Relaxed structures: Pt9In2Bi

One point defect at a time was put into Pt9In2Bi: Pt-on-In antisite; Bi-on-In antisite; Pt vacancy (site 2 of 4). The perfect cell has 24 atoms. Its lattice was held, and the atoms relaxed.

Pt9In2Bi (P4/mmm), relaxed in r2SCAN:
{"group": "P4/mmm", "cell": {"a": 4.049, "c": 12.163}, "sites": [["Bi", "1c", 0.5, 0.5, 0], ["In", "2h", 0.5, 0.5, 0.3394], ["Pt", "1a", 0, 0, 0], ["Pt", "2e", 0, 0.5, 0.5], ["Pt", "2g", 0, 0, 0.3362], ["Pt", "4i", 0, 0.5, 0.1746]]}

Pt9In2Bi (P4/mmm), relaxed in PBEsol:
{"group": "P4/mmm", "cell": {"a": 4.028, "c": 12.087}, "sites": [["Bi", "1c", 0.5, 0.5, 0], ["In", "2h", 0.5, 0.5, 0.3392], ["Pt", "1a", 0, 0, 0], ["Pt", "2e", 0, 0.5, 0.5], ["Pt", "2g", 0, 0, 0.336], ["Pt", "4i", 0, 0.5, 0.1742]]}

A neutral Pt-on-In antisite in Pt9In2Bi (P4/mmm), 24-atom cell, relaxed in r2SCAN:
{"group": "I4mm", "cell": {"a": 5.727, "c": 24.325}, "sites": [["Bi", "2a", 0, 0, 0.0009], ["Bi", "2a", 0, 0, 0.5058], ["In", "2a", 0, 0, 0.3306], ["In", "2a", 0, 0, 0.6699], ["In", "2a", 0, 0, 0.829], ["Pt", "2a", 0, 0, 0.1689], ["Pt", "4b", 0, 0.5, 0.1691], ["Pt", "4b", 0, 0.5, 0.3315], ["Pt", "4b", 0, 0.5, 0.4971], ["Pt", "8c", 0.2479, 0.2479, 0.2496], ["Pt", "8c", 0.2485, 0.2485, 0.0884], ["Pt", "8c", 0.2497, 0.2497, 0.4118]]}

A neutral Pt-on-In antisite in Pt9In2Bi (P4/mmm), 24-atom cell, relaxed in PBEsol:
{"group": "I4mm", "cell": {"a": 5.697, "c": 24.173}, "sites": [["Bi", "2a", 0, 0, 0.0007], ["Bi", "2a", 0, 0, 0.5045], ["In", "2a", 0, 0, 0.3307], ["In", "2a", 0, 0, 0.6698], ["In", "2a", 0, 0, 0.829], ["Pt", "2a", 0, 0, 0.1687], ["Pt", "4b", 0, 0.5, 0.1689], ["Pt", "4b", 0, 0.5, 0.3316], ["Pt", "4b", 0, 0.5, 0.498], ["Pt", "8c", 0.2476, 0.2476, 0.2494], ["Pt", "8c", 0.2485, 0.2485, 0.0883], ["Pt", "8c", 0.2498, 0.2498, 0.4122]]}

A neutral Bi-on-In antisite in Pt9In2Bi (P4/mmm), 24-atom cell, relaxed in r2SCAN:
{"group": "I4mm", "cell": {"a": 5.727, "c": 24.325}, "sites": [["Bi", "2a", 0, 0, 0.1711], ["Bi", "2a", 0, 0, 0.4964], ["Bi", "2a", 0, 0, 0.9992], ["In", "2a", 0, 0, 0.3308], ["In", "2a", 0, 0, 0.6695], ["In", "2a", 0, 0, 0.8328], ["Pt", "4b", 0, 0.5, 0.0006], ["Pt", "4b", 0, 0.5, 0.1669], ["Pt", "4b", 0, 0.5, 0.3327], ["Pt", "8c", 0.2458, 0.2458, 0.5852], ["Pt", "8c", 0.2462, 0.2462, 0.7515], ["Pt", "8c", 0.2499, 0.2499, 0.4132]]}

A neutral Bi-on-In antisite in Pt9In2Bi (P4/mmm), 24-atom cell, relaxed in PBEsol:
{"group": "I4mm", "cell": {"a": 5.697, "c": 24.173}, "sites": [["Bi", "2a", 0, 0, 0.1707], ["Bi", "2a", 0, 0, 0.4967], ["Bi", "2a", 0, 0, 0.9993], ["In", "2a", 0, 0, 0.3309], ["In", "2a", 0, 0, 0.6695], ["In", "2a", 0, 0, 0.8328], ["Pt", "4b", 0, 0.5, 0.0005], ["Pt", "4b", 0, 0.5, 0.167], ["Pt", "4b", 0, 0.5, 0.3327], ["Pt", "8c", 0.246, 0.246, 0.5852], ["Pt", "8c", 0.2464, 0.2464, 0.7515], ["Pt", "8c", 0.2498, 0.2498, 0.4133]]}

A neutral Pt vacancy (site 2 of 4) in Pt9In2Bi (P4/mmm), 24-atom cell, relaxed in r2SCAN:
{"group": "Fmmm", "cell": {"a": 8.099, "b": 8.099, "c": 24.325}, "sites": [["Bi", "8c", 0, 0.25, 0.25], ["In", "16m", 0, 0.2363, 0.0769], ["Pt", "4b", 0, 0, 0.5], ["Pt", "8d", 0.25, 0, 0.25], ["Pt", "8e", 0.25, 0.25, 0], ["Pt", "8i", 0, 0, 0.1613], ["Pt", "8i", 0, 0, 0.336], ["Pt", "16j", 0.25, 0.25, 0.1605], ["Pt", "16n", 0.2445, 0, 0.4192]]}

A neutral Pt vacancy (site 2 of 4) in Pt9In2Bi (P4/mmm), 24-atom cell, relaxed in PBEsol:
{"group": "Fmmm", "cell": {"a": 8.057, "b": 8.057, "c": 24.173}, "sites": [["Bi", "8c", 0, 0.25, 0.25], ["In", "16m", 0, 0.2351, 0.0768], ["Pt", "4b", 0, 0, 0.5], ["Pt", "8d", 0.25, 0, 0.25], ["Pt", "8e", 0.25, 0.25, 0], ["Pt", "8i", 0, 0, 0.1617], ["Pt", "8i", 0, 0, 0.336], ["Pt", "16j", 0.25, 0.25, 0.1609], ["Pt", "16n", 0.2433, 0, 0.4189]]}
